Relaxed structures: ZnCo2S4

One point defect at a time was put into ZnCo2S4: Co vacancy; S-on-Co antisite; Zn vacancy. The perfect cell has 28 atoms. Its lattice was held, and the atoms relaxed.

ZnCo2S4 (Fd-3m), relaxed in PBE (GPAW):
{"group": "Fd-3m", "origin": 2, "cell": {"a": 9.638}, "sites": [["Co", "16d", 0, 0, 0.5], ["S", "32e", 0.0157, 0.0157, 0.7343], ["Zn", "8a", 0.125, 0.125, 0.125]]}

A neutral Co vacancy in ZnCo2S4 (Fd-3m), 28-atom cell, relaxed in PBE (GPAW):
{"group": "P2/m", "cell": {"a": 6.815, "b": 6.815, "c": 9.638, "beta": 90.0}, "sites": [["Co", "1a", 0, 0, 0], ["Co", "1f", 0, 0.5, 0.5], ["Co", "1h", 0.5, 0.5, 0.5], ["Co", "4o", 0.261, 0.248, 0.7543], ["S", "2m", 0.0373, 0, 0.7662], ["S", "2m", 0.4769, 0, 0.7534], ["S", "2n", 0.039, 0.5, 0.7338], ["S", "2n", 0.4789, 0.5, 0.7367], ["S", "4o", 0.2442, 0.2232, 0.985], ["S", "4o", 0.2493, 0.2832, 0.5181], ["Zn", "2m", 0.2486, 0, 0.382], ["Zn", "2n", 0.231, 0.5, 0.1183]]}

A neutral S-on-Co antisite in ZnCo2S4 (Fd-3m), 28-atom cell, spin-polarized, relaxed in PBE (GPAW):
{"group": "P2/m", "cell": {"a": 6.815, "b": 6.815, "c": 9.638, "beta": 90.0}, "sites": [["Co", "1a", 0, 0, 0], ["Co", "1f", 0, 0.5, 0.5], ["Co", "1h", 0.5, 0.5, 0.5], ["Co", "4o", 0.2487, 0.2512, 0.7482], ["S", "1d", 0.5, 0, 0], ["S", "2m", 0.0302, 0, 0.7638], ["S", "2m", 0.4665, 0, 0.7522], ["S", "2n", 0.0317, 0.5, 0.7322], ["S", "2n", 0.4677, 0.5, 0.7332], ["S", "4o", 0.2363, 0.2309, 0.9832], ["S", "4o", 0.2495, 0.2822, 0.515], ["Zn", "2m", 0.2443, 0, 0.3782], ["Zn", "2n", 0.2502, 0.5, 0.1329]]}

A neutral Zn vacancy in ZnCo2S4 (Fd-3m), 28-atom cell, relaxed in PBE (GPAW):
{"group": "P-4m2", "cell": {"a": 6.815, "c": 9.638}, "sites": [["Co", "4j", 0, 0.2502, 0.6271], ["Co", "4k", 0.2448, 0.5, 0.875], ["S", "4j", 0, 0.2183, 0.3889], ["S", "4j", 0, 0.2816, 0.8603], ["S", "4k", 0.2176, 0.5, 0.6416], ["S", "4k", 0.2794, 0.5, 0.1092], ["Zn", "1c", 0.5, 0.5, 0.5], ["Zn", "2g", 0, 0.5, 0.248]]}
